Relaxed structures: Fe3Si

The amount of Pd in Fe3Si was varied, by putting it in place of one Fe atom (next to 8 Fe) in cells of 32, 16 and 8 atoms. In each cell the atoms and the lattice relaxed.

Pd substituting for Fe (next to 8 Fe) in Fe3Si (Fm-3m), 4.17% Pd, spin-polarized, relaxed in PBEsol:
{"group": "Fm-3m", "cell": {"a": 11.113}, "sites": [["Fe", "4b", 0, 0, 0.5], ["Fe", "24d", 0, 0.25, 0.25], ["Fe", "32f", 0.1247, 0.1247, 0.3753], ["Fe", "32f", 0.1275, 0.1275, 0.1275], ["Pd", "4a", 0, 0, 0], ["Si", "8c", 0.25, 0.25, 0.25], ["Si", "24e", 0, 0, 0.2515]]}

Pd substituting for Fe (next to 8 Fe) in Fe3Si (Fm-3m), 8.33% Pd, spin-polarized, relaxed in PBEsol:
{"group": "Pm-3m", "cell": {"a": 5.583}, "sites": [["Fe", "3c", 0, 0.5, 0.5], ["Fe", "8g", 0.2545, 0.2545, 0.2545], ["Pd", "1a", 0, 0, 0], ["Si", "1b", 0.5, 0.5, 0.5], ["Si", "3d", 0, 0, 0.5]]}

Pd substituting for Fe (next to 8 Fe) in Fe3Si (Fm-3m), 16.7% Pd, spin-polarized, relaxed in PBEsol:
8
Lattice="2.5001 0 2.5001 2.5001 0 -2.5001 0 7.3615 0" pbc="T T T"
Fe 1.25 1.928 -1.25
Fe 1.25 5.433 -1.25
Pd 0 0 0
Si 2.5 0 0
Si 0 3.681 0
Fe 2.5 3.681 0
Fe 1.25 1.928 1.25
Fe 1.25 5.433 1.25
